Relaxed structures: HfZrO4

Biaxial strain was applied to HfZrO4 in the (001) plane. Positive strain is tensile. Indices refer to the conventional cell of the ordered crystal (P21/c). On the tetragonal axes of the simpler crystal in which Zr and Hf aren't told apart, (001) is of the type {101}. The atoms and the rest of the lattice relaxed, so that the only stress is the imposed one.

HfZrO4 (P21/c), -3% biaxial strain in the (001) plane, relaxed in PBEsol (Quantum ESPRESSO):
{"group": "P2_1/c", "cell": {"a": 5.641, "b": 4.693, "c": 5.928, "beta": 111.78}, "sites": [["Hf", "2a", 0, 0, 0], ["O", "4e", 0.148, 0.6984, 0.839], ["O", "4e", 0.3494, 0.1952, 0.157], ["Zr", "2d", 0.5, 0, 0.5]]}

HfZrO4 (P21/c), -1.5% biaxial strain in the (001) plane, relaxed in PBEsol (Quantum ESPRESSO):
{"group": "P2_1/c", "cell": {"a": 5.728, "b": 4.766, "c": 5.869, "beta": 112.16}, "sites": [["Hf", "2a", 0, 0, 0], ["O", "4e", 0.1496, 0.697, 0.8424], ["O", "4e", 0.3477, 0.194, 0.1539], ["Zr", "2d", 0.5, 0, 0.5]]}

HfZrO4 (P21/c), +1.5% biaxial strain in the (001) plane, relaxed in PBEsol (Quantum ESPRESSO):
{"group": "P2_1/c", "cell": {"a": 5.903, "b": 4.911, "c": 5.764, "beta": 113.06}, "sites": [["Hf", "2a", 0, 0, 0], ["O", "4e", 0.1529, 0.6948, 0.8487], ["O", "4e", 0.3439, 0.1921, 0.1482], ["Zr", "2d", 0.5, 0, 0.5]]}

HfZrO4 (P21/c), +3% biaxial strain in the (001) plane, relaxed in PBEsol (Quantum ESPRESSO):
{"group": "P2_1/c", "cell": {"a": 5.99, "b": 4.984, "c": 5.717, "beta": 113.58}, "sites": [["Hf", "2a", 0, 0, 0], ["O", "4e", 0.1548, 0.6939, 0.8516], ["O", "4e", 0.3419, 0.1913, 0.1457], ["Zr", "2d", 0.5, 0, 0.5]]}

HfZrO4 (P21/c), +3% biaxial strain in the (001) plane, other dimensions held, relaxed in PBEsol (Quantum ESPRESSO):
{"group": "P2_1/c", "cell": {"a": 5.99, "b": 4.984, "c": 5.841, "beta": 113.19}, "sites": [["Hf", "2a", 0, 0, 0], ["O", "4e", 0.1535, 0.6941, 0.8478], ["O", "4e", 0.3432, 0.1913, 0.1494], ["Zr", "2d", 0.5, 0, 0.5]]}
